Relaxed structures: Cu3HgC

In Cu3HgC, one Hg atom in 7 was replaced by In, Au or Pb. All runs used one cell of 35 atoms, in which the atoms and the lattice relaxed.

Cu3HgC (R-3m), relaxed in PBE:
{"group": "R-3m", "cell": {"a": 5.676, "c": 6.925}, "sites": [["C", "3b", 0, 0, 0.5], ["Cu", "9e", 0, 0.5, 0], ["Hg", "3a", 0, 0, 0]]}

In substituting for Hg in Cu3HgC (R-3m), 1 in 7, relaxed in PBE:
{"group": "R-3", "cell": {"a": 15.006, "c": 6.963}, "sites": [["C", "3b", 0, 0, 0.5], ["C", "18f", 0.0476, 0.8095, 0.1667], ["Cu", "9e", 0, 0.5, 0], ["Cu", "18f", 0.0239, 0.9044, 0.3343], ["Cu", "18f", 0.0239, 0.405, 0.3331], ["Cu", "18f", 0.0718, 0.215, 0.9997], ["Hg", "18f", 0.0473, 0.8091, 0.6669], ["In", "3a", 0, 0, 0]]}

Au substituting for Hg in Cu3HgC (R-3m), 1 in 7, relaxed in PBE:
{"group": "R-3", "cell": {"a": 14.993, "c": 6.89}, "sites": [["Au", "3a", 0, 0, 0], ["C", "3b", 0, 0, 0.5], ["C", "18f", 0.0476, 0.8097, 0.1665], ["Cu", "9e", 0, 0.5, 0], ["Cu", "18f", 0.0235, 0.4049, 0.3343], ["Cu", "18f", 0.0236, 0.906, 0.3297], ["Cu", "18f", 0.0703, 0.2113, 0.0003], ["Hg", "18f", 0.0481, 0.8097, 0.6652]]}

Pb substituting for Hg in Cu3HgC (R-3m), 1 in 7, relaxed in PBE:
{"group": "R-3", "cell": {"a": 15.052, "c": 6.987}, "sites": [["C", "3b", 0, 0, 0.5], ["C", "18f", 0.0474, 0.8102, 0.1662], ["Cu", "9e", 0, 0.5, 0], ["Cu", "18f", 0.0243, 0.4047, 0.3314], ["Cu", "18f", 0.0243, 0.9018, 0.3423], ["Cu", "18f", 0.0743, 0.2219, 0.9991], ["Hg", "18f", 0.0457, 0.8089, 0.6706], ["Pb", "3a", 0, 0, 0]]}
